Relaxed structures: HfGeSe

In HfGeSe, every Hf atom was replaced by Ti or Sn. Each began in the structure of HfGeSe, and the atoms and the lattice relaxed within its symmetry.

HfGeSe (P4/nmm), relaxed in r2SCAN (VASP):
{"group": "P4/nmm", "origin": 2, "cell": {"a": 3.702, "c": 8.195}, "sites": [["Ge", "2a", 0.25, 0.75, 0], ["Hf", "2c", 0.25, 0.25, 0.739], ["Se", "2c", 0.25, 0.25, 0.3792]]}

HfGeSe (P4/nmm), relaxed in PBEsol (GPAW):
{"group": "P4/nmm", "origin": 2, "cell": {"a": 3.678, "c": 8.141}, "sites": [["Ge", "2a", 0.25, 0.75, 0], ["Hf", "2c", 0.25, 0.25, 0.737], ["Se", "2c", 0.25, 0.25, 0.3816]]}

SnGeSe (P4/nmm), unstable to distortion according to a learned potential, relaxed in r2SCAN (VASP):
{"group": "P4/nmm", "origin": 2, "cell": {"a": 3.708, "c": 10.425}, "sites": [["Ge", "2a", 0.25, 0.75, 0], ["Se", "2c", 0.25, 0.25, 0.3641], ["Sn", "2c", 0.25, 0.25, 0.7453]]}

SnGeSe (P4/nmm), unstable to distortion according to a learned potential, relaxed in PBEsol (GPAW):
{"group": "P4/nmm", "origin": 2, "cell": {"a": 3.703, "c": 9.948}, "sites": [["Ge", "2a", 0.25, 0.75, 0], ["Se", "2c", 0.25, 0.25, 0.3746], ["Sn", "2c", 0.25, 0.25, 0.7383]]}

TiGeSe (P4/nmm), held on the lattice of HfGeSe, relaxed in r2SCAN (VASP):
{"group": "P4/nmm", "origin": 2, "cell": {"a": 3.702, "c": 8.198}, "sites": [["Ge", "2a", 0.25, 0.75, 0], ["Se", "2c", 0.25, 0.25, 0.3731], ["Ti", "2c", 0.25, 0.25, 0.742]]}

TiGeSe (P4/nmm), held on the lattice of HfGeSe, relaxed in PBEsol (GPAW):
{"group": "P4/nmm", "origin": 2, "cell": {"a": 3.678, "c": 8.141}, "sites": [["Ge", "2a", 0.25, 0.75, 0], ["Se", "2c", 0.25, 0.25, 0.3767], ["Ti", "2c", 0.25, 0.25, 0.7392]]}
